Relaxed structures: Ga3NP2

One point defect at a time was put into Ga3NP2: P vacancy (site 1 of 2); O interstitial. The perfect cell has 24 atoms. Its lattice was held, and the atoms relaxed.

Ga3NP2 (R3), relaxed in r2SCAN:
{"group": "R3", "cell": {"a": 6.269, "c": 17.933}, "sites": [["Ga", "3a", 0, 0, 0.3412], ["Ga", "3a", 0, 0, 0.6845], ["Ga", "3a", 0, 0, 0.9989], ["Ga", "9b", 0.0061, 0.6302, 0.1589], ["N", "3a", 0, 0, 0.4539], ["N", "3a", 0, 0, 0.7947], ["P", "3a", 0, 0, 0.1261], ["P", "9b", 0.0117, 0.6673, 0.2907]]}

Ga3NP2 (R3), relaxed in PBEsol:
{"group": "R3", "cell": {"a": 6.254, "c": 17.897}, "sites": [["Ga", "3a", 0, 0, 0.3411], ["Ga", "3a", 0, 0, 0.6851], ["Ga", "3a", 0, 0, 0.9991], ["Ga", "9b", 0.0063, 0.6293, 0.1587], ["N", "3a", 0, 0, 0.4537], ["N", "3a", 0, 0, 0.7952], ["P", "3a", 0, 0, 0.1266], ["P", "9b", 0.0128, 0.6677, 0.2904]]}

Ga3NP2 (R3), relaxed in r2SCAN+D3(BJ):
{"group": "R3", "cell": {"a": 6.243, "c": 17.867}, "sites": [["Ga", "3a", 0, 0, 0.3412], ["Ga", "3a", 0, 0, 0.6846], ["Ga", "3a", 0, 0, 0.9989], ["Ga", "9b", 0.0061, 0.63, 0.1589], ["N", "3a", 0, 0, 0.4539], ["N", "3a", 0, 0, 0.7949], ["P", "3a", 0, 0, 0.1263], ["P", "9b", 0.012, 0.6675, 0.2905]]}

A neutral P vacancy (site 1 of 2) in Ga3NP2 (R3), 24-atom cell, relaxed in r2SCAN:
23
Lattice="-6.2685 0 0 3.1343 5.4287 0 0 -3.6191 -11.9553" pbc="T T T"
Ga 0.21 -0.051 -11.728
Ga -3.345 -1.636 -11.638
P -3.074 1.93 -9.896
N -3.155 -1.743 -9.669
N 0.029 0.045 -9.736
Ga 0.849 1.855 -9.163
Ga -1.95 -0.107 -9.148
Ga -5.128 -1.556 -9.033
P -2.07 -0.042 -6.753
P 1.018 1.696 -6.775
P -5.255 -1.83 -6.678
Ga 0.02 3.541 -5.939
Ga -3.173 1.739 -5.783
Ga -0.035 -0.059 -5.699
N -3.208 1.681 -3.756
N -0.094 -0.156 -3.721
P -0.033 3.461 -3.621
Ga -2.06 0.117 -3.099
Ga -2.406 3.465 -3.117
Ga 1.097 1.366 -3.012
P -2.066 0.204 -0.727
P -2.084 3.666 -0.748
Ga 0.315 0.504 -0.339

A neutral P vacancy (site 1 of 2) in Ga3NP2 (R3), 24-atom cell, relaxed in PBEsol:
23
Lattice="-6.2536 0 0 3.1268 5.4157 0 0 -3.6105 -11.931" pbc="T T T"
Ga 0.259 -0.062 -11.714
Ga -3.385 -1.602 -11.623
P -3.062 1.934 -9.903
N 0.034 0.05 -9.718
N -3.149 -1.73 -9.648
Ga -1.942 -0.103 -9.156
Ga 0.845 1.863 -9.173
Ga -5.113 -1.542 -9.02
P -2.069 -0.04 -6.751
P 1.015 1.68 -6.778
P -5.247 -1.831 -6.666
Ga 0.025 3.518 -5.912
Ga -0.043 -0.07 -5.668
Ga -3.175 1.722 -5.748
N -0.104 -0.165 -3.702
N -3.211 1.671 -3.737
P -0.036 3.444 -3.597
Ga -2.06 0.114 -3.08
Ga -2.41 3.45 -3.102
Ga 1.091 1.349 -2.963
P -2.061 0.229 -0.714
P -2.051 3.651 -0.74
Ga 0.338 0.516 -0.381

A neutral P vacancy (site 1 of 2) in Ga3NP2 (R3), 24-atom cell, relaxed in r2SCAN+D3(BJ):
23
Lattice="-6.2425 0 0 3.1213 5.4062 0 0 -3.6041 -11.9112" pbc="T T T"
Ga 0.239 -0.058 -11.688
Ga -3.363 -1.609 -11.601
P -3.058 1.93 -9.871
N 0.032 0.05 -9.7
N -3.143 -1.729 -9.634
Ga -1.94 -0.101 -9.123
Ga 0.847 1.857 -9.139
Ga -5.105 -1.543 -8.998
P 1.012 1.683 -6.759
P -5.237 -1.828 -6.654
P -2.065 -0.043 -6.733
Ga 0.021 3.519 -5.913
Ga -3.166 1.725 -5.754
Ga -0.038 -0.063 -5.672
N -0.096 -0.161 -3.703
N -3.201 1.669 -3.737
P -0.032 3.438 -3.602
Ga -2.054 0.111 -3.082
Ga -2.398 3.445 -3.1
Ga 1.091 1.353 -2.976
P -2.061 0.217 -0.72
P -2.059 3.647 -0.742
Ga 0.323 0.506 -0.361

A neutral O interstitial in Ga3NP2 (R3), 24-atom cell, relaxed in r2SCAN:
25
Lattice="-6.2685 0 0 3.1343 5.4287 0 0 -3.6191 -11.9553" pbc="T T T"
Ga 0.023 0.085 -11.895
Ga -3.029 -1.753 -11.669
N 0.053 0.092 -9.929
N -3.019 -1.761 -9.696
P -3.051 1.809 -9.73
Ga -5.031 -1.523 -9.466
Ga 0.882 1.802 -9.155
Ga -1.809 -0.159 -9.121
O -5.613 -1.311 -7.765
P 1.117 1.725 -6.776
P -1.892 0.04 -6.742
P -5.157 -1.73 -6.314
Ga -2.933 -1.804 -5.988
Ga -3.083 1.763 -5.74
Ga 0.055 0.11 -5.499
N -3.156 1.818 -3.745
P 0.029 3.662 -3.703
N -0.02 0.108 -3.561
Ga -2.341 3.637 -3.154
Ga -1.999 0.29 -3.08
Ga 1.201 1.672 -3.046
P -2.067 0.113 -0.774
P -2.076 3.602 -0.833
P 1.17 1.865 -0.713
Ga -6.214 0.018 -0.044

A neutral O interstitial in Ga3NP2 (R3), 24-atom cell, relaxed in PBEsol:
25
Lattice="-6.2536 0 0 3.1268 5.4157 0 0 -3.6105 -11.931" pbc="T T T"
Ga 0.024 0.083 -11.874
Ga -3.014 -1.746 -11.632
N 0.056 0.092 -9.909
N -3.006 -1.756 -9.661
P -3.039 1.801 -9.709
Ga -5.016 -1.519 -9.446
Ga -1.796 -0.163 -9.104
Ga 0.881 1.798 -9.146
O -5.641 -1.32 -7.744
P 1.128 1.714 -6.775
P -1.866 0.055 -6.734
P -5.135 -1.719 -6.292
Ga -2.903 -1.796 -5.987
Ga -3.069 1.756 -5.722
Ga 0.066 0.121 -5.473
N -3.166 1.813 -3.736
P 0.011 3.654 -3.7
N -0.035 0.11 -3.539
Ga -2.357 3.628 -3.166
Ga -2.01 0.292 -3.075
Ga 1.186 1.668 -3.035
P -2.063 0.113 -0.773
P -2.066 3.583 -0.848
P 1.176 1.862 -0.706
Ga -6.192 0.011 -0.049

A neutral O interstitial in Ga3NP2 (R3), 24-atom cell, relaxed in r2SCAN+D3(BJ):
25
Lattice="-6.2425 0 0 3.1213 5.4062 0 0 -3.6041 -11.9112" pbc="T T T"
Ga 0.023 0.085 -11.854
Ga -3.014 -1.744 -11.621
N 0.054 0.093 -9.893
N -3.004 -1.754 -9.653
P -3.036 1.8 -9.69
Ga -5.008 -1.517 -9.431
Ga -1.798 -0.16 -9.085
Ga 0.879 1.794 -9.122
O -5.603 -1.305 -7.736
P 1.116 1.715 -6.756
P -1.88 0.043 -6.719
P -5.135 -1.723 -6.289
Ga -2.917 -1.796 -5.97
Ga -3.07 1.753 -5.72
Ga 0.057 0.113 -5.475
N -3.147 1.811 -3.731
P 0.026 3.647 -3.69
N -0.022 0.108 -3.543
Ga -1.994 0.289 -3.07
Ga -2.336 3.622 -3.148
Ga 1.194 1.665 -3.033
P -2.059 0.113 -0.773
P -2.067 3.585 -0.836
P 1.167 1.858 -0.709
Ga -6.187 0.016 -0.043
